Relaxed structures: HfTa2Rh3Zn6

In HfTa2Rh3Zn6, every Rh atom was replaced by Co, Cu or Ir. Each began in the structure of HfTa2Rh3Zn6, and the atoms and the lattice relaxed within its symmetry.

HfTa2Co3Zn6 (Cmm2), relaxed in PBEsol:
{"group": "Cmm2", "cell": {"a": 4.12, "b": 12.377, "c": 6.522}, "sites": [["Co", "2b", 0, 0.5, 0.2476], ["Co", "4e", 0, 0.1689, 0.2505], ["Hf", "2a", 0, 0, 0.0167], ["Ta", "4e", 0, 0.3292, 0.0167], ["Zn", "2a", 0, 0, 0.4707], ["Zn", "2b", 0, 0.5, 0.7137], ["Zn", "4e", 0, 0.1685, 0.7107], ["Zn", "4e", 0, 0.3358, 0.469]]}

HfTa2Cu3Zn6 (Cmm2), relaxed in PBEsol:
{"group": "Cmm2", "cell": {"a": 4.026, "b": 12.037, "c": 7.084}, "sites": [["Cu", "2b", 0, 0.5, 0.2573], ["Cu", "4e", 0, 0.1683, 0.2626], ["Hf", "2a", 0, 0, 0.0005], ["Ta", "4e", 0, 0.3275, 0.9951], ["Zn", "2a", 0, 0, 0.4746], ["Zn", "2b", 0, 0.5, 0.7196], ["Zn", "4e", 0, 0.1668, 0.7142], ["Zn", "4e", 0, 0.3355, 0.4733]]}

HfTa2Ir3Zn6 (Cmm2), relaxed in PBEsol:
{"group": "Cmm2", "cell": {"a": 4.241, "b": 12.757, "c": 6.646}, "sites": [["Hf", "2a", 0, 0, 0.0019], ["Ir", "2b", 0, 0.5, 0.2457], ["Ir", "4e", 0, 0.1684, 0.2483], ["Ta", "4e", 0, 0.3293, 0.9989], ["Zn", "2a", 0, 0, 0.4856], ["Zn", "2b", 0, 0.5, 0.7135], ["Zn", "4e", 0, 0.1668, 0.7117], ["Zn", "4e", 0, 0.335, 0.489]]}

HfTa2Co3Zn6 (Cmm2), held on the lattice of HfTa2Rh3Zn6, relaxed in r2SCAN:
{"group": "Cmm2", "cell": {"a": 4.26, "b": 12.842, "c": 6.606}, "sites": [["Co", "2b", 0, 0.5, 0.2433], ["Co", "4e", 0, 0.1699, 0.2471], ["Hf", "2a", 0, 0, 0.0215], ["Ta", "4e", 0, 0.3272, 0.0187], ["Zn", "2a", 0, 0, 0.4707], ["Zn", "2b", 0, 0.5, 0.7192], ["Zn", "4e", 0, 0.169, 0.7124], ["Zn", "4e", 0, 0.3371, 0.4658]]}

HfTa2Co3Zn6 (Cmm2), held on the lattice of HfTa2Rh3Zn6, relaxed in PBEsol:
{"group": "Cmm2", "cell": {"a": 4.241, "b": 12.782, "c": 6.566}, "sites": [["Co", "2b", 0, 0.5, 0.7571], ["Co", "4e", 0, 0.1699, 0.7534], ["Hf", "2a", 0, 0, 0.9801], ["Ta", "4e", 0, 0.3281, 0.9794], ["Zn", "2a", 0, 0, 0.5302], ["Zn", "2b", 0, 0.5, 0.282], ["Zn", "4e", 0, 0.1697, 0.2872], ["Zn", "4e", 0, 0.337, 0.5341]]}
